Relaxed structures: Ba2PbO4

In Ba2PbO4, every Pb atom was replaced by Zr or Sn. Each began in the structure of Ba2PbO4, and the atoms and the lattice relaxed within its symmetry.

Ba2ZrO4 (I4/mmm), relaxed in PBE (GPAW):
{"group": "I4/mmm", "cell": {"a": 4.218, "c": 13.582}, "sites": [["Ba", "4e", 0, 0, 0.3529], ["O", "4c", 0, 0.5, 0], ["O", "4e", 0, 0, 0.1564], ["Zr", "2a", 0, 0, 0]]}

Ba2SnO4 (I4/mmm), relaxed in PBE (GPAW):
{"group": "I4/mmm", "cell": {"a": 4.21, "c": 13.402}, "sites": [["Ba", "4e", 0, 0, 0.3544], ["O", "4c", 0, 0.5, 0], ["O", "4e", 0, 0, 0.1556], ["Sn", "2a", 0, 0, 0]]}

Ba2SnO4 (I4/mmm), held on the lattice of Ba2PbO4, relaxed in PBE (GPAW):
{"group": "I4/mmm", "cell": {"a": 4.377, "c": 13.381}, "sites": [["Ba", "4e", 0, 0, 0.357], ["O", "4c", 0, 0.5, 0], ["O", "4e", 0, 0, 0.1547], ["Sn", "2a", 0, 0, 0]]}
